Hf3TiCN3 (R3m)

The starting structure is that of Hf4CN3 (R-3m), with 1/4 of the Hf replaced by Ti in one ordered arrangement.

Method
Structure relaxed by PBE in the program VASP. Relaxed separately: the machine-learned potential PET-OMAD-S.

Computing times, on virtual CPUs of a shared server
Method | k-points | One run
PBE (VASP) | 13×13×13 | 2.9 min on 4 CPUs
LAK (VASP) | 13×13×13 | 6.2 min on 6 CPUs
PET-OMAD-S | n/a | under 1 s on 1 CPU
One run is the wall time to compute the 8-atom cell from scratch, at fixed geometry with those k-points, plus any analysis of its bands, orbitals and charges, which differs between methods.

The density of states is a broadened average over interpolated bands, and can be 20% or more from the value at the Fermi level itself. The formation energy's elemental references include diamond-cubic C. The k-mesh alone can make changes of about 3% in the density of states, so its trend here is hardly resolved.

Properties
Property | PBE | PET-OMAD-S
Formation energy (eV/atom) | −1.566 | −1.724
Bulk modulus (GPa) | n/a | 245
Density of states within 0.4 eV of E_F (states/eV per atom) | 0.31 | n/a

Stability
At 0 K, PET-OMAD-S finds no imaginary vibration in a supercell of 32 atoms.

Structure
The crystal is trigonal, R3m (No. 160, hexagonal axes), with a = 3.187 Å, c = 31.079 Å. Its sites are C 3a (0, 0, 0.9970); N 3a (0, 0, 0.2507), 3a (0, 0, 0.5013), 3a (0, 0, 0.7504); Ti 3a (0, 0, 0.6257); Hf 3a (0, 0, 0.8773), 3a (0, 0, 0.1257), 3a (0, 0, 0.3719).